Crystal record: CaCuGeSi2 (I4mm)

This crystal was built from CaPtGeSi2 (I4mm) by replacing Pt by Cu.

Method
The geometry is from r2SCAN (our DFT code, 500 eV cutoff) under symmetry constraints. Values from PBEsol (our DFT code) follow a separate relaxation.

Computing times, on virtual CPUs of a shared AMD EPYC server
Method | k-points | One run
r2SCAN (our DFT code) | 10×10×10 | 73 s on 1 CPU
PBEsol (our DFT code) | 10×10×10 | 41 s on 1 CPU
MS2 (VASP) | 10×10×10 | not given
HSE06 (our DFT code) | 8×8×8 | 81 s on 4 CPUs
HSE03 (our DFT code) | 8×8×8 | 83 s on 4 CPUs
One run is the wall time to compute the 5-atom cell from scratch, at fixed geometry with those k-points, plus any analysis of its bands, orbitals and charges, which differs between methods.

The plasma energy is the unscreened one, from the bands' slopes on the Fermi surface, which was sampled on a fine grid of its own, and not on the k-mesh. It is not the plasmon's energy, which is shifted by transitions between bands. Among metals that have been measured, Drude fits to optical data mostly come within 10% of such values for simple and noble metals. They are up to about 40% lower for transition metals and their compounds, and lower still for strongly correlated ones. The mean over directions is a root mean square, and can be far from the value in any one direction: here the values in the basal plane and along c differ by a factor of up to 2.7. The resistivity is only the part that phonons cause in a perfect, ordered crystal, by the Boltzmann equation with harmonic phonons and no thermal expansion. In tests, half of 74 compounds measured 1.1 to 2 times r2SCAN's value, or 1.2 to 2.1 times PBEsol's, in part from their defects. A quarter measured more, carbides often several times as much, and a few about a third less than was computed. The mean over directions is the inverse of the mean conductivity, and is near a polycrystal's value.

Structure
The crystal is tetragonal, I4mm (No. 107), with a = 4.227 Å, c = 9.832 Å. Its sites are Si 4b (0, 1/2, 0.255); Ca 2a (0, 0, 0.003); Ge 2a (0, 0, 0.400); Cu 2a (0, 0, 0.645).

Stability
At 0 K, r2SCAN finds no imaginary vibration in a supercell of 135 atoms.

Properties
Formation energy (eV/atom): r2SCAN gives −0.246, PBEsol gives −0.312
Volume per atom (Å³): r2SCAN gives 17.57, PBEsol gives 17.27
Resistivity from phonons at 300 K (mean over directions), in μΩ cm: r2SCAN gives 20.3, PBEsol gives 16.5
Drude plasma energy (mean over directions), in eV: r2SCAN gives 5.58, PBEsol gives 5.53

It has no band gap in r2SCAN. It has none in HSE06 or HSE03 either.